Relaxed structures: Ga3AlO6

One point defect at a time was put into Ga3AlO6: Al vacancy; Ga-on-Al antisite. The perfect cell has 40 atoms. Its lattice was held, and the atoms relaxed.

A neutral Al vacancy in Ga3AlO6 (Cm), 40-atom cell, spin-polarized, relaxed in PBEsol:
39
Lattice="4.6929 -1.5023 5.5918 6.0741 4.5068 -0.0131 -1.3812 6.009 5.6049" pbc="T T T"
Ga 4.702 4.492 1.176
O 5.688 6.004 1.49
Al 1.465 1.502 1.779
O 3.319 1.507 2.402
O 3.355 4.444 2.46
O 1.28 2.945 3.105
O 7.37 4.563 3.089
Ga 3.208 0.012 3.799
Ga 3.184 2.984 3.824
Ga 3.093 6.041 3.758
O 5.065 3.022 4.152
Ga 6.126 1.531 4.447
O 5.045 5.999 4.407
Ga 6.062 7.554 4.437
Ga 6.127 4.491 4.474
O 2.839 1.483 4.979
O 8.908 3.034 4.992
O 2.777 4.478 5.017
O 2.674 7.513 4.975
O 6.82 4.178 6.138
O 6.8 7.836 6.1
O 6.47 1.458 6.25
O 0.381 6.056 6.262
Ga 3.278 7.51 6.709
Ga 3.276 1.501 6.759
Ga 3.336 4.512 6.78
O 4.366 6.032 6.914
O 4.348 3.003 7.006
O 4.344 8.986 7.001
Al 6.178 2.953 7.398
Al 6.182 9.057 7.384
O 1.97 4.576 8.03
O 8.177 5.983 8.133
O 5.99 4.234 8.76
O 6.018 7.779 8.754
Ga 7.813 7.469 9.331
O 3.767 6.025 9.61
O 9.698 7.537 9.765
Ga 4.72 4.496 10.056

A neutral Ga-on-Al antisite in Ga3AlO6 (Cm), 40-atom cell, relaxed in PBEsol:
40
Lattice="4.6929 -1.5023 5.5918 6.0741 4.5068 -0.0131 -1.3812 6.009 5.6049" pbc="T T T"
Ga 4.707 4.51 1.149
O 5.728 3.006 1.425
O 5.735 6.005 1.439
Al 1.5 1.5 1.77
O 3.327 1.505 2.414
O 3.336 4.498 2.418
O 1.311 2.997 3.101
O 7.388 4.514 3.089
Ga 3.202 0.001 3.82
Ga 3.192 2.999 3.821
Ga 3.196 6.004 3.83
O 5.084 2.997 4.148
O 5.094 6.007 4.182
Ga 6.104 4.495 4.447
Ga 6.102 7.522 4.446
Ga 6.111 1.505 4.467
O 2.801 1.497 4.992
O 8.886 3.014 4.978
O 2.802 4.496 4.983
O 2.781 7.517 4.979
O 6.548 4.444 6.223
O 6.549 7.575 6.222
O 6.517 1.491 6.251
O 0.444 6.019 6.264
Ga 3.345 1.499 6.747
Ga 3.31 4.492 6.746
Ga 3.306 7.527 6.741
O 4.354 3.005 7.033
O 4.299 6.011 7.018
Ga 6.197 6.009 7.325
Al 6.195 2.984 7.365
Al 6.188 9.035 7.364
O 1.948 4.514 8.02
O 8.066 6.008 8.03
O 6.016 4.451 8.714
O 6.014 7.568 8.713
Ga 7.884 7.521 9.416
O 3.702 3.012 9.756
O 3.721 6.011 9.752
Ga 4.728 4.505 10.072
